Relaxed structures from a DFT study of interstitial Ag in C (Fd-3m)

They can include metastable forms and reference structures, such as a clean host or a free molecule. Learned potentials proposed many of the starting structures, and made any amorphous part.

A periodic cell (AgC128, charge +1), relaxed in r2SCAN with forces of up to 0.25 eV/Å left:
129
Lattice="7.1195 -7.1195 0 7.1195 0 7.1195 0 -7.1195 7.1195" pbc="T T T"
C 4.899 -3.994 1.348
C 3.118 -2.233 1.318
C 6.689 -5.777 1.365
C 1.348 -0.446 1.351
C 7.562 -8.453 2.226
C 5.786 -6.67 2.235
C 4.004 -4.894 2.23
C 2.227 -3.117 2.222
C 3.029 -0.502 3.046
C 6.673 -7.562 3.118
C 4.895 -5.783 3.121
C 8.447 -5.79 3.117
C 3.109 -4.016 3.116
C 6.671 -4.003 3.12
C 4.88 -2.272 3.08
C 1.321 -2.236 3.113
C 7.577 -10.217 4.002
C 9.289 -8.501 4
C 5.779 -8.444 4.003
C 4.003 -6.67 4.008
C 7.553 -6.676 4.009
C 2.227 -4.893 4.016
C 5.78 -4.893 4.009
C 3.985 -3.139 4.001
C 10.792 -6.966 4.11
C 4.601 -0.766 4.798
C 6.673 -9.336 4.89
C 4.894 -7.558 4.895
C 8.425 -7.578 4.902
C 3.121 -5.783 4.903
C 6.67 -5.782 4.897
C 10.136 -5.846 4.927
C 1.348 -3.987 4.904
C 4.888 -4.008 4.897
C 8.451 -4.008 4.895
C 3.066 -2.277 4.908
C 6.657 -2.234 4.899
C 7.646 -11.939 5.849
C 5.782 -10.217 5.77
C 9.326 -10.244 5.793
C 7.548 -8.455 5.789
C 4.005 -8.45 5.784
C 2.249 -6.679 5.803
C 5.779 -6.669 5.785
C 9.289 -6.687 5.825
C 4.002 -4.891 5.788
C 7.559 -4.893 5.785
C 5.775 -3.117 5.787
C 11.06 -8.535 5.861
C 6.679 -11.096 6.691
C 4.895 -9.339 6.672
C 8.445 -9.336 6.684
C 3.127 -7.565 6.681
C 6.67 -7.558 6.674
C 10.218 -7.568 6.702
C 1.386 -5.775 6.725
C 4.894 -5.777 6.671
C 8.442 -5.788 6.685
C 3.112 -4 6.679
C 6.675 -3.998 6.665
C 10.24 -4.01 6.67
C 4.887 -2.235 6.692
C 8.466 -2.241 6.673
C 12.076 -5.75 6.774
C 6.732 -0.515 6.759
C 5.787 -4.875 7.541
C 7.609 -13.802 7.621
C 5.796 -11.974 7.618
C 9.351 -12.005 7.581
C 4.009 -10.238 7.559
C 7.555 -10.212 7.579
C 11.114 -10.216 7.555
C 2.228 -8.457 7.563
C 12.906 -8.467 7.58
C 5.78 -8.445 7.564
C 9.328 -8.446 7.586
C 4.001 -6.665 7.562
C 7.57 -6.665 7.555
C 11.138 -6.674 7.58
C 9.349 -4.9 7.561
C 7.569 -3.116 7.561
C 4.892 -7.546 8.443
C 3.097 -5.775 8.441
C 6.712 -5.768 8.406
C 4.883 -3.953 8.402
C 8.473 -4.005 8.446
C 6.678 -2.21 8.443
C 8.447 -11.113 8.464
C 6.665 -9.332 8.464
C 10.224 -9.335 8.463
C 8.446 -7.553 8.467
C 12.021 -7.562 8.462
C 10.24 -5.784 8.46
C 9.329 -13.796 9.332
C 11.049 -11.952 9.264
C 5.774 -10.243 9.339
C 12.909 -10.178 9.298
C 3.994 -8.465 9.323
C 11.119 -8.439 9.342
C 5.811 -6.607 9.252
C 7.585 -4.883 9.332
C 7.565 -12.009 9.36
C 9.321 -10.22 9.353
C 7.552 -8.443 9.355
C 9.345 -6.669 9.354
C 4.997 -5.486 9.908
C 10.21 -11.106 10.229
C 8.442 -9.334 10.245
C 12.006 -9.314 10.22
C 6.667 -7.554 10.244
C 10.235 -7.56 10.239
C 6.746 -3.918 10.178
C 8.465 -5.779 10.252
C 12.801 -11.684 10.831
C 9.328 -12.027 11.123
C 7.555 -10.234 11.13
C 11.082 -10.18 11.114
C 5.719 -8.545 11.095
C 9.351 -8.46 11.133
C 7.655 -6.702 11.192
Ag 12.455 -13.344 11.573
C 11.98 -11.026 11.952
C 10.223 -9.329 12.011
C 8.503 -7.601 12.032
C 7.001 -5.883 12.311
C 11.125 -12.017 12.902
C 9.348 -10.242 12.899
C 7.576 -8.477 12.916
C 13.193 -13.691 13.23

A periodic cell (AgC128, charge -1), relaxed in r2SCAN with forces of up to 0.28 eV/Å left:
129
Lattice="7.1195 -7.1195 0 7.1195 0 7.1195 0 -7.1195 7.1195" pbc="T T T"
C 6.672 -5.785 1.333
C 4.892 -4.01 1.339
C 3.132 -2.224 1.332
C 1.352 -0.433 1.333
C 7.581 -8.441 2.216
C 5.786 -6.678 2.226
C 4.004 -4.902 2.234
C 2.239 -3.111 2.219
C 6.683 -7.557 3.112
C 4.899 -5.788 3.118
C 8.44 -5.795 3.12
C 3.124 -4.007 3.115
C 6.674 -4.01 3.119
C 1.355 -2.221 3.11
C 4.892 -2.23 3.119
C 3.068 -0.508 3.128
C 7.626 -10.188 3.983
C 9.311 -8.496 4.002
C 5.8 -8.432 3.997
C 4.009 -6.677 4.008
C 7.554 -6.688 4.014
C 2.236 -4.896 4.005
C 5.785 -4.901 4.01
C 4.003 -3.125 4.01
C 10.845 -7.002 4.23
C 6.715 -9.31 4.903
C 4.904 -7.562 4.895
C 8.401 -7.618 4.923
C 3.124 -5.786 4.896
C 6.673 -5.791 4.9
C 1.355 -3.999 4.891
C 4.899 -4.009 4.897
C 8.44 -4.011 4.904
C 3.107 -2.254 4.908
C 6.672 -2.224 4.894
C 4.84 -0.545 4.954
C 9.945 -5.971 5.078
C 7.588 -12.011 5.785
C 9.345 -10.25 5.793
C 5.839 -10.179 5.775
C 4.015 -8.457 5.786
C 7.553 -8.466 5.795
C 11.113 -8.521 5.842
C 2.234 -6.677 5.786
C 5.784 -6.679 5.789
C 4.009 -4.898 5.787
C 7.554 -4.905 5.797
C 5.785 -3.117 5.787
C 9.183 -6.786 5.894
C 10.845 -5.122 6.111
C 6.667 -11.132 6.666
C 8.446 -9.365 6.689
C 4.904 -9.349 6.674
C 3.129 -7.565 6.674
C 6.669 -7.576 6.685
C 10.199 -7.622 6.731
C 1.349 -5.783 6.678
C 4.904 -5.785 6.672
C 8.402 -5.813 6.727
C 3.122 -4.009 6.68
C 6.683 -4.003 6.666
C 10.188 -4.02 6.735
C 4.893 -2.242 6.692
C 8.471 -2.224 6.662
C 6.684 -0.443 6.671
C 11.96 -5.845 6.774
C 5.8 -4.888 7.542
C 7.571 -13.79 7.563
C 5.765 -12.026 7.569
C 9.354 -12.022 7.572
C 7.556 -10.254 7.572
C 4.004 -10.241 7.565
C 11.135 -10.225 7.554
C 2.237 -8.452 7.561
C 5.776 -8.463 7.572
C 9.329 -8.492 7.601
C 12.909 -8.448 7.558
C 4.016 -6.677 7.566
C 7.553 -6.686 7.575
C 11.114 -6.733 7.63
C 9.313 -4.892 7.605
C 7.581 -3.107 7.551
C 6.715 -5.794 8.419
C 4.913 -3.955 8.395
C 8.474 -4.001 8.449
C 6.698 -2.195 8.424
C 8.457 -11.135 8.462
C 6.672 -9.354 8.464
C 10.239 -9.359 8.467
C 4.905 -7.565 8.46
C 8.447 -7.579 8.474
C 12.012 -7.583 8.471
C 3.142 -5.781 8.454
C 10.227 -5.8 8.483
C 7.558 -12.024 9.346
C 11.186 -11.963 9.252
C 12.947 -10.184 9.293
C 4.004 -8.456 9.35
C 11.135 -8.445 9.333
C 5.84 -6.666 9.29
C 7.625 -4.873 9.297
C 9.36 -13.794 9.358
C 5.779 -10.242 9.35
C 9.345 -10.246 9.355
C 7.557 -8.464 9.363
C 9.345 -6.684 9.359
C 5.181 -5.564 9.914
C 6.846 -3.899 10.128
C 10.261 -11.116 10.225
C 8.457 -9.354 10.245
C 12.032 -9.286 10.183
C 6.668 -7.558 10.241
C 10.242 -7.57 10.238
C 8.474 -5.781 10.227
C 13.201 -11.832 10.941
C 7.558 -10.237 11.133
C 11.185 -10.142 11.072
C 5.765 -8.46 11.135
C 9.354 -8.462 11.13
C 7.588 -6.676 11.119
C 9.27 -12.053 11.162
Ag 11.578 -12.464 11.575
C 12.299 -10.804 11.793
C 10.26 -9.345 12.009
C 8.468 -7.569 12.011
C 6.761 -5.754 11.982
C 12.889 -13.814 12.922
C 9.36 -10.249 12.902
C 7.57 -8.454 12.899

A periodic cell (AgC128, net moment 1 μB), relaxed in r2SCAN with forces of up to 0.17 eV/Å left:
129
Lattice="7.1195 -7.1195 0 7.1195 0 7.1195 0 -7.1195 7.1195" pbc="T T T"
C 4.9 -3.993 1.349
C 3.119 -2.232 1.322
C 6.69 -5.777 1.365
C 1.351 -0.445 1.354
C 7.562 -8.453 2.226
C 5.786 -6.67 2.235
C 4.003 -4.895 2.229
C 2.225 -3.118 2.222
C 6.673 -7.562 3.118
C 4.895 -5.783 3.12
C 8.448 -5.789 3.119
C 3.109 -4.016 3.116
C 6.671 -4.003 3.121
C 4.881 -2.272 3.08
C 1.318 -2.24 3.115
C 3.022 -0.502 3.061
C 7.573 -10.22 3.999
C 9.286 -8.502 3.996
C 5.779 -8.445 4.003
C 4.003 -6.67 4.009
C 7.554 -6.677 4.01
C 2.226 -4.893 4.015
C 5.78 -4.893 4.009
C 3.984 -3.139 4.003
C 10.79 -6.958 4.117
C 4.609 -0.771 4.791
C 6.672 -9.338 4.89
C 4.894 -7.559 4.896
C 8.425 -7.579 4.903
C 3.119 -5.784 4.903
C 6.671 -5.783 4.896
C 10.142 -5.847 4.926
C 1.345 -3.992 4.906
C 4.888 -4.008 4.896
C 8.452 -4.008 4.894
C 3.063 -2.278 4.912
C 6.657 -2.231 4.899
C 7.652 -11.954 5.848
C 5.782 -10.221 5.77
C 9.323 -10.247 5.791
C 4.005 -8.45 5.785
C 7.547 -8.456 5.79
C 11.061 -8.543 5.845
C 2.248 -6.678 5.806
C 5.78 -6.67 5.786
C 9.292 -6.685 5.825
C 4.001 -4.892 5.787
C 7.56 -4.893 5.784
C 5.774 -3.115 5.787
C 6.681 -11.102 6.688
C 4.896 -9.34 6.671
C 8.446 -9.338 6.684
C 3.127 -7.564 6.682
C 6.67 -7.559 6.676
C 10.223 -7.571 6.697
C 1.388 -5.77 6.728
C 4.894 -5.776 6.671
C 8.443 -5.788 6.686
C 3.111 -4 6.679
C 6.675 -3.997 6.663
C 10.242 -4.009 6.669
C 4.885 -2.232 6.689
C 8.464 -2.238 6.673
C 12.077 -5.752 6.77
C 6.733 -0.5 6.769
C 5.786 -4.874 7.54
C 7.611 -13.806 7.624
C 5.794 -11.974 7.618
C 9.355 -12.009 7.585
C 4.008 -10.238 7.559
C 7.555 -10.215 7.577
C 11.118 -10.214 7.552
C 2.229 -8.457 7.565
C 12.908 -8.463 7.578
C 5.778 -8.445 7.566
C 9.331 -8.446 7.583
C 4.002 -6.664 7.564
C 7.57 -6.664 7.556
C 11.137 -6.673 7.577
C 9.35 -4.898 7.561
C 7.567 -3.115 7.56
C 4.891 -7.544 8.447
C 3.101 -5.774 8.446
C 6.711 -5.768 8.407
C 4.879 -3.951 8.4
C 8.47 -4.007 8.447
C 6.675 -2.207 8.44
C 8.449 -11.115 8.464
C 6.666 -9.333 8.464
C 10.226 -9.334 8.46
C 8.446 -7.555 8.465
C 12.02 -7.561 8.461
C 10.239 -5.785 8.459
C 9.329 -13.799 9.337
C 11.061 -11.95 9.256
C 5.774 -10.242 9.339
C 12.914 -10.175 9.296
C 3.993 -8.462 9.328
C 11.118 -8.437 9.343
C 5.811 -6.605 9.254
C 7.581 -4.882 9.335
C 7.565 -12.009 9.361
C 9.323 -10.22 9.352
C 7.552 -8.443 9.355
C 9.342 -6.668 9.353
C 5.001 -5.491 9.904
C 10.212 -11.109 10.227
C 8.444 -9.335 10.244
C 12.007 -9.314 10.219
C 6.667 -7.557 10.243
C 10.233 -7.558 10.239
C 6.733 -3.911 10.177
C 8.462 -5.78 10.254
C 12.793 -11.678 10.836
C 9.331 -12.027 11.125
C 7.555 -10.233 11.131
C 11.082 -10.181 11.113
C 5.717 -8.543 11.097
C 9.351 -8.46 11.134
C 7.653 -6.701 11.194
Ag 12.458 -13.34 11.566
C 11.982 -11.028 11.95
C 10.223 -9.33 12.01
C 8.502 -7.6 12.031
C 7.004 -5.891 12.305
C 11.126 -12.017 12.902
C 9.347 -10.24 12.901
C 7.572 -8.471 12.917
C 13.186 -13.685 13.237

A periodic cell (AgC128, charge +2, net moment 1 μB), relaxed in r2SCAN with forces of up to 0.15 eV/Å left:
129
Lattice="7.1195 -7.1195 0 7.1195 0 7.1195 0 -7.1195 7.1195" pbc="T T T"
C 6.674 -5.787 1.342
C 4.894 -4.008 1.346
C 3.107 -2.24 1.324
C 1.318 -0.444 1.327
C 7.56 -8.452 2.221
C 5.786 -6.675 2.231
C 4.005 -4.899 2.237
C 2.226 -3.117 2.229
C 6.682 -7.555 3.117
C 4.898 -5.787 3.121
C 8.443 -5.788 3.133
C 3.119 -4.007 3.119
C 6.679 -4.012 3.12
C 4.907 -2.258 3.102
C 1.345 -2.216 3.113
C 3.031 -0.533 3.056
C 7.62 -10.188 4.01
C 9.33 -8.472 4.004
C 5.803 -8.43 4.003
C 4.01 -6.675 4.009
C 7.563 -6.677 4.015
C 2.238 -4.893 4.01
C 5.787 -4.899 4.009
C 4.01 -3.126 4.003
C 4.93 -0.551 4.832
C 6.725 -9.292 4.907
C 4.903 -7.56 4.897
C 8.443 -7.58 4.903
C 3.121 -5.787 4.898
C 6.671 -5.786 4.902
C 1.366 -3.993 4.904
C 4.898 -4.01 4.896
C 8.407 -3.969 4.915
C 3.118 -2.234 4.89
C 6.691 -2.242 4.894
C 9.906 -5.666 5.19
C 7.621 -12 5.827
C 9.363 -10.234 5.79
C 4.014 -8.451 5.787
C 11.128 -8.473 5.769
C 7.584 -8.443 5.797
C 2.229 -6.676 5.784
C 5.789 -6.677 5.788
C 9.277 -6.742 5.841
C 4.01 -4.899 5.785
C 7.543 -4.892 5.803
C 5.787 -3.121 5.785
C 5.851 -10.148 5.858
C 10.874 -4.975 6.113
C 6.692 -11.122 6.7
C 8.468 -9.351 6.684
C 4.901 -9.33 6.696
C 3.114 -7.573 6.663
C 6.681 -7.566 6.679
C 10.237 -7.587 6.69
C 1.347 -5.786 6.684
C 4.898 -5.792 6.669
C 8.408 -5.787 6.726
C 3.122 -4.011 6.675
C 6.666 -4.005 6.682
C 4.897 -2.231 6.672
C 8.447 -2.212 6.674
C 6.671 -0.444 6.672
C 11.969 -5.815 6.77
C 10.176 -3.937 6.767
C 4.001 -6.694 7.536
C 7.558 -13.792 7.562
C 5.778 -12.016 7.585
C 9.337 -12.022 7.553
C 4.008 -10.221 7.585
C 7.581 -10.24 7.583
C 11.131 -10.243 7.564
C 2.22 -8.453 7.561
C 5.8 -8.471 7.557
C 9.356 -8.472 7.577
C 12.9 -8.454 7.561
C 7.564 -6.685 7.579
C 11.114 -6.712 7.618
C 5.79 -4.906 7.561
C 9.303 -4.889 7.624
C 7.561 -3.111 7.564
C 4.903 -7.617 8.401
C 3.076 -5.803 8.398
C 6.7 -5.791 8.441
C 4.9 -4.026 8.442
C 6.672 -2.22 8.444
C 8.464 -11.134 8.464
C 6.689 -9.356 8.462
C 10.248 -9.355 8.462
C 8.467 -7.574 8.464
C 12.014 -7.576 8.47
C 10.224 -5.793 8.486
C 8.443 -4.001 8.473
C 11.098 -12.082 9.245
C 9.321 -13.803 9.329
C 5.794 -10.252 9.343
C 12.91 -10.226 9.329
C 4.006 -8.515 9.296
C 11.132 -8.447 9.341
C 5.876 -6.737 9.263
C 7.583 -4.893 9.337
C 7.566 -12.019 9.351
C 9.356 -10.244 9.351
C 7.589 -8.47 9.351
C 9.346 -6.68 9.362
C 4.785 -6.102 9.883
C 10.241 -11.131 10.238
C 8.469 -9.355 10.243
C 12.032 -9.3 10.204
C 6.706 -7.585 10.23
C 10.241 -7.566 10.241
C 8.465 -5.781 10.239
C 6.751 -3.954 10.175
C 4.123 -7.034 10.807
C 7.561 -10.232 11.13
C 11.177 -10.149 11.1
C 5.834 -8.517 11.111
C 9.352 -8.454 11.128
C 7.585 -6.663 11.126
C 9.261 -11.988 11.18
C 13.24 -11.727 11.249
Ag 11.572 -12.491 11.545
C 12.272 -10.804 11.94
C 10.249 -9.331 12.019
C 8.461 -7.564 12.016
C 6.768 -5.736 12.047
C 12.907 -13.796 12.904
C 9.335 -10.216 12.913
C 7.563 -8.451 12.901

A periodic cell (AgC128, net moment 1 μB), relaxed in r2SCAN with forces of up to 0.21 eV/Å left:
129
Lattice="7.1195 -7.1195 0 7.1195 0 7.1195 0 -7.1195 7.1195" pbc="T T T"
C 1.338 -0.451 1.338
C 6.68 -5.781 1.355
C 4.909 -3.999 1.363
C 3.128 -2.221 1.353
C 7.555 -8.437 2.239
C 5.759 -6.663 2.226
C 3.993 -4.884 2.249
C 2.218 -3.071 2.278
C 6.661 -7.57 3.095
C 4.843 -5.783 3.106
C 8.485 -5.787 3.106
C 3.105 -3.988 3.142
C 6.639 -3.996 3.112
C 1.336 -2.209 3.128
C 4.896 -2.223 3.124
C 3.15 -0.464 3.086
C 7.565 -10.217 4.027
C 9.348 -8.475 3.972
C 5.777 -8.449 4.018
C 3.977 -6.681 4.024
C 7.557 -6.702 3.965
C 2.217 -4.885 4.031
C 5.713 -4.916 3.971
C 3.99 -3.105 4.02
C 6.482 -5.978 4.717
C 10.47 -5.901 4.737
C 8.475 -7.606 4.816
C 6.682 -9.325 4.912
C 4.865 -7.586 4.916
C 3.1 -5.783 4.917
C 1.332 -3.992 4.917
C 4.85 -3.989 4.916
C 3.105 -2.214 4.9
C 6.622 -2.198 4.906
C 4.928 -0.458 4.89
C 9.137 -4.399 5.122
C 9.497 -6.772 5.518
Ag 7.39 -4.493 5.584
C 7.568 -12.008 5.805
C 5.803 -10.221 5.803
C 9.336 -10.219 5.801
C 4.005 -8.464 5.801
C 7.585 -8.428 5.785
C 11.098 -8.423 5.792
C 2.217 -6.68 5.804
C 5.755 -6.689 5.784
C 3.983 -4.886 5.804
C 8.91 -5.596 5.883
C 5.663 -3.025 5.85
C 10.218 -7.529 6.643
C 6.686 -11.115 6.694
C 4.92 -9.331 6.696
C 8.453 -9.323 6.686
C 3.114 -7.572 6.686
C 6.705 -7.523 6.678
C 1.334 -5.784 6.692
C 4.882 -5.77 6.69
C 12.052 -5.79 6.696
C 3.097 -3.991 6.695
C 8.451 -2.254 6.684
C 4.811 -2.155 6.696
C 6.677 -0.449 6.695
C 10.33 -3.99 6.784
C 6.389 -3.775 6.936
C 8.378 -5.59 7.087
C 7.565 -13.794 7.58
C 5.801 -12.008 7.589
C 9.337 -12.008 7.58
C 4.055 -10.221 7.616
C 7.569 -10.221 7.58
C 11.08 -10.206 7.593
C 2.226 -8.468 7.57
C 5.811 -8.432 7.569
C 9.323 -8.417 7.568
C 12.87 -8.422 7.586
C 4.004 -6.674 7.569
C 11.095 -6.638 7.563
C 5.713 -4.859 7.638
C 7.517 -3.059 7.646
C 7.556 -6.644 7.65
C 9.349 -4.771 7.762
C 8.454 -11.116 8.473
C 6.682 -9.335 8.47
C 10.206 -9.32 8.476
C 4.914 -7.554 8.455
C 8.445 -7.556 8.496
C 11.983 -7.54 8.463
C 3.12 -5.782 8.456
C 6.649 -5.757 8.504
C 10.228 -5.755 8.512
C 4.847 -3.992 8.502
C 6.652 -2.172 8.503
C 8.443 -3.917 8.566
C 9.356 -13.804 9.332
C 11.135 -12.008 9.344
C 5.777 -10.233 9.348
C 4.018 -8.458 9.333
C 5.805 -6.662 9.35
C 7.569 -12.004 9.365
C 9.334 -10.233 9.371
C 12.888 -10.216 9.376
C 7.571 -8.459 9.374
C 11.105 -8.441 9.365
C 9.336 -6.669 9.383
C 7.553 -4.865 9.397
C 10.286 -11.124 10.207
C 4.947 -5.789 10.21
C 8.432 -9.371 10.282
C 12.011 -9.334 10.255
C 6.683 -7.563 10.251
C 10.213 -7.573 10.266
C 8.448 -5.775 10.268
C 6.672 -3.985 10.269
C 11.257 -13.857 11.043
C 9.559 -12.099 11.029
C 12.923 -12.012 11.138
C 7.44 -10.201 11.113
C 11.144 -10.235 11.136
C 5.782 -8.446 11.14
C 7.567 -6.677 11.148
C 9.332 -8.482 11.161
C 12.048 -11.12 12.031
C 10.257 -9.36 12.042
C 8.451 -7.577 12.038
C 6.687 -5.784 12.034
C 12.924 -13.804 12.918
C 11.217 -12.048 12.915
C 7.557 -8.47 12.918
C 9.478 -10.274 12.968

A periodic cell (AgC128, net moment 1 μB), relaxed in r2SCAN with forces of up to 0.20 eV/Å left:
129
Lattice="7.1195 -7.1195 0 7.1195 0 7.1195 0 -7.1195 7.1195" pbc="T T T"
C 5.436 -5.173 0.557
C 6.373 -6.104 1.231
C 3.096 -2.221 1.335
C 1.301 -0.447 1.339
C 4.786 -4.061 1.365
C 7.538 -8.448 2.228
C 2.205 -3.107 2.225
C 5.706 -6.757 2.285
C 3.937 -4.899 2.266
C 6.649 -7.566 3.13
C 4.87 -5.784 3.136
C 3.086 -4.003 3.126
C 1.319 -2.212 3.104
C 4.885 -2.222 3.11
C 3.107 -0.45 3.113
C 8.497 -5.833 3.209
C 6.719 -3.966 3.21
C 7.55 -10.207 3.98
C 5.762 -8.428 3.993
C 9.331 -8.448 4
C 3.976 -6.659 4.022
C 7.553 -6.677 4.017
C 2.214 -4.878 3.997
C 5.785 -4.887 4.019
C 3.994 -3.113 4.001
C 6.643 -9.285 4.841
C 1.356 -3.981 4.848
C 4.87 -7.547 4.9
C 8.441 -7.539 4.88
C 3.092 -5.769 4.906
C 6.667 -5.777 4.903
C 10.233 -5.777 4.912
C 4.884 -3.998 4.899
C 8.454 -3.989 4.926
C 3.114 -2.221 4.885
C 6.664 -2.209 4.908
C 4.882 -0.447 4.881
C 7.575 -11.938 5.694
C 5.705 -10.166 5.697
C 7.56 -8.389 5.735
C 9.347 -10.215 5.777
C 11.108 -8.454 5.781
C 3.968 -8.436 5.79
C 2.197 -6.658 5.795
C 5.763 -6.652 5.783
C 9.327 -6.667 5.786
C 3.988 -4.883 5.793
C 7.55 -4.883 5.795
C 5.768 -3.109 5.79
C 6.765 -10.825 6.345
C 8.497 -9.244 6.617
C 11.905 -5.836 6.621
C 6.646 -0.487 6.639
C 4.858 -9.322 6.667
C 10.203 -7.573 6.674
C 3.09 -7.549 6.682
C 6.652 -7.529 6.659
C 1.311 -5.772 6.681
C 4.879 -5.773 6.68
C 8.437 -5.775 6.676
C 3.108 -3.995 6.695
C 6.659 -3.997 6.682
C 10.214 -4.003 6.677
C 4.875 -2.229 6.677
C 8.435 -2.217 6.681
C 7.438 -9.893 7.277
C 7.48 -13.877 7.537
C 9.415 -12.035 7.633
C 3.975 -10.24 7.565
C 11.11 -10.225 7.575
C 12.87 -8.472 7.563
C 2.2 -8.446 7.57
C 5.726 -8.394 7.554
C 9.338 -8.434 7.559
C 3.995 -6.675 7.574
C 7.544 -6.66 7.562
C 11.05 -6.716 7.557
C 5.767 -4.885 7.57
C 9.32 -4.891 7.568
C 7.544 -3.108 7.57
Ag 7.103 -11.554 8.008
C 6.626 -9.242 8.39
C 8.437 -7.553 8.449
C 10.228 -9.326 8.466
C 11.947 -7.613 8.472
C 4.868 -7.543 8.45
C 3.147 -5.813 8.47
C 6.66 -5.774 8.456
C 10.191 -5.791 8.463
C 4.884 -3.997 8.463
C 8.437 -3.998 8.456
C 6.653 -2.223 8.457
C 8.766 -11.225 8.745
C 5.768 -10.229 9.341
C 12.886 -10.225 9.349
C 3.991 -8.452 9.341
C 7.546 -8.436 9.329
C 5.768 -6.664 9.345
C 9.312 -6.67 9.347
C 7.546 -4.885 9.345
C 9.335 -13.804 9.356
C 11.132 -12.01 9.364
C 9.414 -10.168 9.407
C 11.085 -8.46 9.35
C 7.828 -11.898 9.678
C 8.446 -9.314 10.247
C 11.995 -9.332 10.237
C 6.662 -7.552 10.231
C 10.208 -7.551 10.245
C 4.891 -5.777 10.241
C 8.436 -5.774 10.235
C 6.66 -3.992 10.23
C 10.273 -11.102 10.287
C 11.112 -13.79 11.124
C 12.886 -11.997 11.123
C 11.121 -10.221 11.145
C 5.773 -8.451 11.118
C 9.318 -8.428 11.139
C 7.542 -6.657 11.126
C 9.374 -12.017 11.183
C 7.558 -10.188 11.176
C 11.984 -11.108 12.004
C 10.212 -9.33 12.023
C 8.429 -7.546 12.024
C 6.655 -5.758 12.008
C 12.875 -13.796 12.888
C 11.094 -12.014 12.896
C 9.33 -10.222 12.922
C 7.539 -8.458 12.898
